Relaxed structures: Co2MnSi

In Co2MnSi, one Si atom in 8 was replaced by In, Sn or Hg. All runs used one cell of 32 atoms, in which the atoms and the lattice relaxed.

In substituting for Si in Co2MnSi (Fm-3m), 1 in 8, spin-polarized, relaxed in PBEsol:
{"group": "Fm-3m", "cell": {"a": 11.202}, "sites": [["Co", "32f", 0.1246, 0.1246, 0.3754], ["Co", "32f", 0.1305, 0.1305, 0.1305], ["In", "4a", 0, 0, 0], ["Mn", "8c", 0.25, 0.25, 0.25], ["Mn", "24e", 0, 0, 0.2506], ["Si", "4b", 0, 0, 0.5], ["Si", "24d", 0, 0.25, 0.25]]}

Sn substituting for Si in Co2MnSi (Fm-3m), 1 in 8, spin-polarized, relaxed in PBEsol:
{"group": "Fm-3m", "cell": {"a": 11.212}, "sites": [["Co", "32f", 0.1247, 0.1247, 0.3753], ["Co", "32f", 0.1298, 0.1298, 0.1298], ["Mn", "8c", 0.25, 0.25, 0.25], ["Mn", "24e", 0, 0, 0.2517], ["Si", "4b", 0, 0, 0.5], ["Si", "24d", 0, 0.25, 0.25], ["Sn", "4a", 0, 0, 0]]}

Hg substituting for Si in Co2MnSi (Fm-3m), 1 in 8, spin-polarized, relaxed in PBEsol:
{"group": "Fm-3m", "cell": {"a": 11.198}, "sites": [["Co", "32f", 0.1244, 0.1244, 0.3756], ["Co", "32f", 0.1317, 0.1317, 0.1317], ["Hg", "4a", 0, 0, 0], ["Mn", "8c", 0.25, 0.25, 0.25], ["Mn", "24e", 0, 0, 0.2494], ["Si", "4b", 0, 0, 0.5], ["Si", "24d", 0, 0.25, 0.25]]}
